Relaxed structures: Cu2HgSnSe2Te2

The Cu and Sn atoms of Cu2HgSnSe2Te2 were arranged in different patterns on the sites that they share. All patterns used one cell of 16 atoms with 6 of these sites, and the atoms and the lattice relaxed.

Cu2HgSnSe2Te2 (P1), relaxed in r2SCAN (VASP):
16
Lattice="6.6629 -3.0325 0.0199 3.9582 3.0329 5.4345 -2.7068 -6.069 5.4176" pbc="T T T"
Cu 2.589 -0.023 1.504
Se 7.463 -1.542 2.153
Sn 5.309 -2.893 2.73
Se 3.158 -1.538 3.303
Cu 1.373 -3.055 3.926
Te 6.193 -4.509 4.831
Hg 3.955 -6.108 5.441
Hg 3.956 -0.041 5.44
Te 1.719 -4.506 6.04
Te 8.383 -1.471 6.059
Cu 6.546 -3.057 6.94
Se 4.757 -1.543 7.569
Sn 2.603 -2.895 8.146
Se 7.115 -4.573 8.739
Cu 5.33 -6.09 9.362
Te 3.487 -4.511 10.247

Cu2HgSnSe2Te2 (P1), P1 order with 67% unlike pairs, relaxed in r2SCAN (VASP):
16
Lattice="6.7473 -3.0225 0.0582 4.0248 2.9911 5.4324 -2.695 -6.0159 5.3907" pbc="T T T"
Cu 2.631 -0.022 1.498
Se 7.423 -1.709 2.118
Cu 5.402 -2.859 2.746
Se 3.425 -1.545 3.214
Sn 1.402 -3.034 3.956
Te 6.085 -4.304 4.753
Hg 4.047 -6.118 5.427
Hg 4.033 -0.103 5.419
Te 1.925 -4.484 6.303
Te 8.659 -1.492 6.353
Cu 6.67 -3.046 6.939
Se 4.714 -1.711 7.5
Cu 2.693 -2.86 8.128
Se 7.464 -4.569 8.654
Sn 5.44 -6.058 9.397
Te 3.376 -4.305 10.136
